Relaxed structures: Cd3Zn2STe4

Hydrostatic pressure was applied to Cd3Zn2STe4. The atoms and the lattice relaxed at each pressure.

Cd3Zn2STe4 (Cm), relaxed in PBEsol:
{"group": "Cm", "cell": {"a": 14.476, "b": 4.368, "c": 10.694, "beta": 119.39}, "sites": [["Cd", "2a", 0.1113, 0.5, 0.3901], ["Cd", "2a", 0.2041, 0, 0.8183], ["Cd", "2a", 0.3879, 0, 0.5746], ["S", "2a", 0.3014, 0.5, 0.4402], ["Te", "2a", 0.1007, 0.5, 0.6446], ["Te", "2a", 0.2017, 0, 0.0773], ["Te", "2a", 0.4075, 0, 0.8503], ["Te", "2a", 0.4881, 0.5, 0.2359], ["Zn", "2a", 0.2992, 0.5, 0.2212], ["Zn", "2a", 0.4982, 0.5, 0.9975]]}

Cd3Zn2STe4 (Cm), at 1 GPa, relaxed in HSE06:
{"group": "Cm", "cell": {"a": 14.554, "b": 4.389, "c": 10.748, "beta": 119.39}, "sites": [["Cd", "2a", 0.1118, 0.5, 0.4251], ["Cd", "2a", 0.2961, 0.5, 0.1822], ["Cd", "2a", 0.3887, 0, 0.6094], ["S", "2a", 0.1987, 0, 0.5594], ["Te", "2a", 0.0114, 0, 0.7635], ["Te", "2a", 0.0929, 0.5, 0.1502], ["Te", "2a", 0.2983, 0.5, 0.9234], ["Te", "2a", 0.3995, 0, 0.3554], ["Zn", "2a", 0.0018, 0, 0.0026], ["Zn", "2a", 0.2007, 0, 0.7787]]}

Cd3Zn2STe4 (Cm), at 1 GPa, relaxed in PBEsol:
{"group": "Cm", "cell": {"a": 14.38, "b": 4.339, "c": 10.626, "beta": 119.4}, "sites": [["Cd", "2a", 0.1121, 0.5, 0.4256], ["Cd", "2a", 0.2958, 0.5, 0.1809], ["Cd", "2a", 0.3885, 0, 0.61], ["S", "2a", 0.1983, 0, 0.5595], ["Te", "2a", 0.0122, 0, 0.7644], ["Te", "2a", 0.0926, 0.5, 0.1502], ["Te", "2a", 0.2985, 0.5, 0.9221], ["Te", "2a", 0.3991, 0, 0.3555], ["Zn", "2a", 0.0022, 0, 0.0031], ["Zn", "2a", 0.2007, 0, 0.7787]]}

Cd3Zn2STe4 (Cm), at 1 GPa, relaxed in r2SCAN:
{"group": "Cm", "cell": {"a": 14.515, "b": 4.377, "c": 10.723, "beta": 119.37}, "sites": [["Cd", "2a", 0.1112, 0.5, 0.3897], ["Cd", "2a", 0.2044, 0, 0.8194], ["Cd", "2a", 0.3881, 0, 0.5744], ["S", "2a", 0.3015, 0.5, 0.4398], ["Te", "2a", 0.1011, 0.5, 0.6446], ["Te", "2a", 0.2014, 0, 0.078], ["Te", "2a", 0.4078, 0, 0.8503], ["Te", "2a", 0.4874, 0.5, 0.2353], ["Zn", "2a", 0.2991, 0.5, 0.2211], ["Zn", "2a", 0.498, 0.5, 0.9974]]}

Cd3Zn2STe4 (Cm), at 2 GPa, relaxed in HSE06:
{"group": "Cm", "cell": {"a": 14.461, "b": 4.36, "c": 10.681, "beta": 119.4}, "sites": [["Cd", "2a", 0.1114, 0.5, 0.3905], ["Cd", "2a", 0.204, 0, 0.8186], ["Cd", "2a", 0.3881, 0, 0.5746], ["S", "2a", 0.3016, 0.5, 0.4409], ["Te", "2a", 0.1007, 0.5, 0.6446], ["Te", "2a", 0.2015, 0, 0.0771], ["Te", "2a", 0.407, 0, 0.8494], ["Te", "2a", 0.4883, 0.5, 0.2362], ["Zn", "2a", 0.2995, 0.5, 0.2213], ["Zn", "2a", 0.4978, 0.5, 0.9969]]}

Cd3Zn2STe4 (Cm), at 2 GPa, relaxed in PBEsol:
{"group": "Cm", "cell": {"a": 14.292, "b": 4.312, "c": 10.563, "beta": 119.41}, "sites": [["Cd", "2a", 0.1116, 0.5, 0.3899], ["Cd", "2a", 0.2042, 0, 0.8199], ["Cd", "2a", 0.3879, 0, 0.5741], ["S", "2a", 0.302, 0.5, 0.4408], ["Te", "2a", 0.1011, 0.5, 0.6445], ["Te", "2a", 0.2014, 0, 0.0784], ["Te", "2a", 0.4073, 0, 0.8493], ["Te", "2a", 0.4875, 0.5, 0.2352], ["Zn", "2a", 0.2995, 0.5, 0.2214], ["Zn", "2a", 0.4974, 0.5, 0.9964]]}

Cd3Zn2STe4 (Cm), at 2 GPa, relaxed in r2SCAN:
{"group": "Cm", "cell": {"a": 14.424, "b": 4.349, "c": 10.659, "beta": 119.38}, "sites": [["Cd", "2a", 0.1114, 0.5, 0.3896], ["Cd", "2a", 0.2045, 0, 0.8201], ["Cd", "2a", 0.3881, 0, 0.5742], ["S", "2a", 0.3018, 0.5, 0.4402], ["Te", "2a", 0.1012, 0.5, 0.6445], ["Te", "2a", 0.2013, 0, 0.0785], ["Te", "2a", 0.4077, 0, 0.8499], ["Te", "2a", 0.4871, 0.5, 0.235], ["Zn", "2a", 0.2992, 0.5, 0.2212], ["Zn", "2a", 0.4976, 0.5, 0.9969]]}

Cd3Zn2STe4 (Cm), at 3 GPa, relaxed in HSE06:
{"group": "Cm", "cell": {"a": 14.376, "b": 4.334, "c": 10.621, "beta": 119.42}, "sites": [["Cd", "2a", 0.1116, 0.5, 0.3903], ["Cd", "2a", 0.2041, 0, 0.8193], ["Cd", "2a", 0.3881, 0, 0.5744], ["S", "2a", 0.3019, 0.5, 0.4412], ["Te", "2a", 0.1009, 0.5, 0.6445], ["Te", "2a", 0.2014, 0, 0.0776], ["Te", "2a", 0.407, 0, 0.849], ["Te", "2a", 0.488, 0.5, 0.2358], ["Zn", "2a", 0.2996, 0.5, 0.2214], ["Zn", "2a", 0.4975, 0.5, 0.9964]]}

Cd3Zn2STe4 (Cm), at 3 GPa, relaxed in PBEsol:
{"group": "Cm", "cell": {"a": 14.211, "b": 4.287, "c": 10.506, "beta": 119.43}, "sites": [["Cd", "2a", 0.1118, 0.5, 0.3897], ["Cd", "2a", 0.2043, 0, 0.8207], ["Cd", "2a", 0.388, 0, 0.5739], ["S", "2a", 0.3023, 0.5, 0.4412], ["Te", "2a", 0.1013, 0.5, 0.6444], ["Te", "2a", 0.2013, 0, 0.079], ["Te", "2a", 0.4072, 0, 0.8488], ["Te", "2a", 0.4873, 0.5, 0.2349], ["Zn", "2a", 0.2996, 0.5, 0.2215], ["Zn", "2a", 0.497, 0.5, 0.9959]]}

Cd3Zn2STe4 (Cm), at 3 GPa, relaxed in r2SCAN:
{"group": "Cm", "cell": {"a": 14.341, "b": 4.324, "c": 10.6, "beta": 119.39}, "sites": [["Cd", "2a", 0.1118, 0.5, 0.426], ["Cd", "2a", 0.2955, 0.5, 0.1791], ["Cd", "2a", 0.3885, 0, 0.6106], ["S", "2a", 0.1979, 0, 0.5595], ["Te", "2a", 0.0131, 0, 0.7653], ["Te", "2a", 0.0924, 0.5, 0.1505], ["Te", "2a", 0.2989, 0.5, 0.921], ["Te", "2a", 0.3985, 0, 0.3555], ["Zn", "2a", 0.0028, 0, 0.0036], ["Zn", "2a", 0.2007, 0, 0.7788]]}
